Crystal record: Al3GaN2P2 (P3m1)

Al3GaN2P2 was built from Al2NP (P3m1; itself made from BN by substitution) by replacing 25% of the Al by Ga in an ordered pattern. Its cell repeats the parent's along one axis only, so it is a superlattice, whose gap and energy can be far from those of a well-mixed alloy.

How was it computed?
The geometry is from PBEsol (420 eV cutoff) under symmetry constraints. Values from the machine-learned potential PET-OMAD-S and r2SCAN+D3(BJ)-ATM follow a separate relaxation.

Computing times, on virtual CPUs of a shared Intel Xeon (Granite Rapids) server
Method | k-points | One run
PBEsol | 13×13×3 | 75 s on 1 CPU
r2SCAN+D3(BJ)-ATM | 13×13×3 | 50 s on 1 CPU
PET-OMAD-S | n/a | under 1 s on 1 CPU
One run is the wall time to compute the 8-atom cell from scratch, at fixed geometry with those k-points, plus any analysis of its bands, orbitals and charges, which differs between methods.

The formation energy's elemental references include orthorhombic P.

What does the calculation predict?
Method | Formation energy (eV/atom) | Volume per atom (Å³) | Bulk modulus (GPa) | Shear modulus (GPa)
PBEsol | −0.541 | 15.18 | 113 | 52
PET-OMAD-S | −0.556 | 15.21 | 109 | 44
r2SCAN+D3(BJ)-ATM | −0.662 | 15.10 | n/a | n/a

It has no band gap in PBEsol.

What is known of its stability?
At 0 K, PBEsol finds no imaginary vibration at the zone centre.

Where are the atoms?
The crystal is trigonal (P3m1). Its primitive cell in POSCAR format:
Al3GaN2P2
1.0
3.4777 0 0
-1.7388 3.0118 0
0 0 11.5963
N Ga Al P
2 1 3 2
Direct
0.6667 0.3333 0.0626
0.6667 0.3333 0.5645
0 0 0.5163
0 0 0.0212
0.6667 0.3333 0.226
0.6667 0.3333 0.7275
0 0 0.314
0 0 0.8179

Ga has 3 N at 2.08 and 1 P at 2.34 Å.